Relaxed structures: NbWS2Se2

In NbWS2Se2, one Nb atom in 4 was replaced by V, Sb or Ta. All runs used one cell of 24 atoms, in which the atoms and the lattice relaxed.

Sb substituting for Nb in NbWS2Se2 (P-6m2), 1 in 4, relaxed in PBE+D3(BJ) (VASP):
24
Lattice="6.5342 0.0709 0 -3.2057 5.5583 0 0 0 12.9903" pbc="T T T"
Sb -0.228 1.723 0.015
Nb 3.467 1.932 0.015
Nb -1.525 4.776 0.015
Nb 1.642 4.822 0.015
Se 3.374 3.911 1.731
Se 0.124 3.638 1.766
Se 1.94 1.01 1.916
Se 4.466 0.799 2.175
S -0.011 1.864 4.964
S 3.258 1.922 4.977
S -1.601 4.653 4.96
S 1.66 4.676 4.97
W 1.623 0.96 6.51
W 4.887 0.992 6.51
W 0.02 3.733 6.51
W 3.295 3.784 6.51
S 3.258 1.922 8.044
S -0.011 1.864 8.057
S -1.601 4.653 8.06
S 1.66 4.676 8.051
Se 4.466 0.799 10.845
Se 1.94 1.01 11.104
Se 0.124 3.638 11.254
Se 3.374 3.911 11.29
